Relaxed structures: Ti2TaAl5

In Ti2TaAl5, one Ta atom in 4 was replaced by Nb or W. All runs used one cell of 32 atoms, in which the atoms and the lattice relaxed.

Nb substituting for Ta in Ti2TaAl5 (P4/mmm), 1 in 4, relaxed in PBEsol (VASP):
{"group": "I4/mmm", "cell": {"a": 7.814, "c": 16.512}, "sites": [["Al", "8f", 0.25, 0.25, 0.25], ["Al", "16n", 0, 0.2499, 0.1242], ["Al", "16n", 0, 0.2503, 0.3758], ["Nb", "2b", 0, 0, 0.5], ["Ta", "2a", 0, 0, 0], ["Ta", "4c", 0, 0.5, 0], ["Ti", "4d", 0, 0.5, 0.25], ["Ti", "4e", 0, 0, 0.2503], ["Ti", "8h", 0.2496, 0.2496, 0]]}

W substituting for Ta in Ti2TaAl5 (P4/mmm), 1 in 4, relaxed in PBEsol (VASP):
{"group": "I4/mmm", "cell": {"a": 7.794, "c": 16.495}, "sites": [["Al", "8f", 0.25, 0.25, 0.25], ["Al", "16n", 0, 0.2471, 0.124], ["Al", "16n", 0, 0.2511, 0.3764], ["Ta", "2b", 0, 0, 0.5], ["Ta", "4c", 0, 0.5, 0], ["Ti", "4d", 0, 0.5, 0.25], ["Ti", "4e", 0, 0, 0.2531], ["Ti", "8h", 0.2458, 0.2458, 0], ["W", "2a", 0, 0, 0]]}
